Relaxed structures: WCo6Al5

In WCo6Al5, the spins of the Co atoms were started parallel, alternating in sign from one plane of Co to the next, or absent. The atoms, the lattice and the sizes of the moments relaxed in each state.

WCo6Al5 (Cmmm), spins alternating (001) planes, relaxed in PBEsol (VASP):
{"group": "Cmmm", "cell": {"a": 4.073, "b": 12.188, "c": 5.642}, "sites": [["Al", "2d", 0, 0, 0.5], ["Al", "4i", 0, 0.331, 0], ["Al", "4j", 0, 0.3333, 0.5], ["Co", "4l", 0, 0.5, 0.2468], ["Co", "8n", 0, 0.1654, 0.2507], ["W", "2a", 0, 0, 0]]}

WCo6Al5 (Cmmm), no spin, relaxed in PBEsol (VASP):
{"group": "Cmmm", "cell": {"a": 4.073, "b": 12.189, "c": 5.631}, "sites": [["Al", "2d", 0, 0, 0.5], ["Al", "4i", 0, 0.331, 0], ["Al", "4j", 0, 0.3333, 0.5], ["Co", "4l", 0, 0.5, 0.2468], ["Co", "8n", 0, 0.1652, 0.2507], ["W", "2a", 0, 0, 0]]}
